Re4S3Se3Te2 (Pm)

Re4S3Se3Te2 was built from Mo4S3Se3Te2 (Pm; itself made from MoS2 by substitution) by replacing Mo by Re.

PBE+D3(BJ): plane-wave DFT (VASP), gave the structure

Computing times, on virtual CPUs of a shared server
Method | k-points | One run
PBE+D3(BJ) (VASP) | 6×10×3 | 4.6 min on 2 CPUs
SCAN (VASP) | 6×10×3 | 6.1 min on 4 CPUs
One run is the wall time to compute the 12-atom cell from scratch, at fixed geometry with those k-points, plus any analysis of its bands, orbitals and charges, which differs between methods.

A machine-learned potential finds that this structure, once disturbed, distorts and gains at least 8 meV per atom. The density of states is a broadened average over interpolated bands, and can be 20% or more from the value at the Fermi level itself. The formation energy's elemental references include the S8 molecule.

Property | PBE+D3(BJ)
Formation energy (eV/atom) | −0.234
Volume per atom (Å³) | 19.63
Density of states within 0.4 eV of E_F (states/eV per atom) | 0.30

It has no band gap in PBE+D3(BJ), and the states at the Fermi level are mainly Re d.

The crystal is monoclinic (Pm). Its primitive cell in extended XYZ format, in Å:
12
Lattice="5.9424 0 0.0254 0 3.1373 0 -0.0951 0 12.6346" pbc="T T T"
S 4.88 1.569 11.274
S 0.943 1.569 4.892
S 2.025 0 10.878
Se 4.966 1.569 7.762
Se 3.805 0 4.657
Se 0.914 1.569 1.339
Re 5.223 1.569 3.244
Re 4.192 0 9.626
Re 1.627 0 3.235
Re 0.658 1.569 9.62
Te 3.786 0 1.545
Te 2.066 0 7.888